Relaxed structures: RuH

Films of RuH with (110) faces were cut to different thicknesses. Each has the bulk's composition, and bare surfaces. The in-plane lattice was held at the bulk's, and all atoms relaxed.

The (110) surface of RuH (Fm-3m), 5.6 Å film, relaxed in r2SCAN:
8
Lattice="2.8074 0 0 0 3.9702 0 0 0 17.1921" pbc="T T F"
H 1.404 0 6.399
Ru 1.404 1.985 6.745
Ru 0 0 7.719
H 0 1.985 8.121
H 1.404 0 9.072
Ru 1.404 1.985 9.473
Ru 0 0 10.447
H 0 1.985 10.793

The (110) surface of RuH (Fm-3m), 5.6 Å film, relaxed in PBEsol:
8
Lattice="2.7964 0 0 0 3.9547 0 0 0 17.1921" pbc="T T F"
H 1.398 0 6.397
Ru 1.398 1.977 6.745
Ru 0 0 7.728
H 0 1.977 8.101
H 1.398 0 9.091
Ru 1.398 1.977 9.464
Ru 0 0 10.447
H 0 1.977 10.795

The (110) surface of RuH (Fm-3m), 7.0 Å film, relaxed in r2SCAN:
10
Lattice="2.8074 0 0 0 3.9702 0 0 0 18.5895" pbc="T T F"
H 1.404 0 6.472
Ru 1.404 1.985 6.645
Ru 0 0 7.84
H 0 1.985 7.909
H 1.404 0 9.295
Ru 1.404 1.985 9.295
Ru 0 0 10.749
H 0 1.985 10.681
Ru 1.404 1.985 11.944
H 1.404 0 12.117

The (110) surface of RuH (Fm-3m), 7.0 Å film, relaxed in PBEsol:
10
Lattice="2.7964 0 0 0 3.9547 0 0 0 18.5895" pbc="T T F"
H 1.398 0 6.47
Ru 1.398 1.977 6.655
Ru 0 0 7.857
H 0 1.977 7.904
H 1.398 0 9.295
Ru 1.398 1.977 9.295
Ru 0 0 10.733
H 0 1.977 10.685
Ru 1.398 1.977 11.934
H 1.398 0 12.12

The (110) surface of RuH (Fm-3m), 8.4 Å film, relaxed in r2SCAN:
12
Lattice="2.8074 0 0 0 3.9702 0 0 0 19.9868" pbc="T T F"
H 1.404 0 6.475
Ru 1.404 1.985 6.666
Ru 0 0 7.849
H 0 1.985 7.932
H 1.404 0 9.235
Ru 1.404 1.985 9.32
Ru 0 0 10.667
H 0 1.985 10.752
H 1.404 0 12.055
Ru 1.404 1.985 12.138
Ru 0 0 13.321
H 0 1.985 13.512

The (110) surface of RuH (Fm-3m), 8.4 Å film, relaxed in PBEsol:
12
Lattice="2.7964 0 0 0 3.9547 0 0 0 19.9868" pbc="T T F"
H 1.398 0 6.472
Ru 1.398 1.977 6.675
Ru 0 0 7.861
H 0 1.977 7.929
H 1.398 0 9.247
Ru 1.398 1.977 9.327
Ru 0 0 10.66
H 0 1.977 10.74
H 1.398 0 12.058
Ru 1.398 1.977 12.126
Ru 0 0 13.312
H 0 1.977 13.515

The (110) surface of RuH (Fm-3m), 9.8 Å film, relaxed in r2SCAN:
14
Lattice="2.8074 0 0 0 3.9702 0 0 0 21.3842" pbc="T T F"
H 1.404 0 6.471
Ru 1.404 1.985 6.646
Ru 0 0 7.842
H 0 1.985 7.9
H 1.404 0 9.235
Ru 1.404 1.985 9.318
Ru 0 0 10.692
H 0 1.985 10.692
H 1.404 0 12.149
Ru 1.404 1.985 12.066
Ru 0 0 13.543
H 0 1.985 13.484
Ru 1.404 1.985 14.738
H 1.404 0 14.913

The (110) surface of RuH (Fm-3m), 9.8 Å film, relaxed in PBEsol:
14
Lattice="2.7964 0 0 0 3.9547 0 0 0 21.3842" pbc="T T F"
H 1.398 0 6.474
Ru 1.398 1.977 6.659
Ru 0 0 7.855
H 0 1.977 7.908
H 1.398 0 9.25
Ru 1.398 1.977 9.325
Ru 0 0 10.692
H 0 1.977 10.692
H 1.398 0 12.134
Ru 1.398 1.977 12.059
Ru 0 0 13.529
H 0 1.977 13.477
Ru 1.398 1.977 14.725
H 1.398 0 14.91
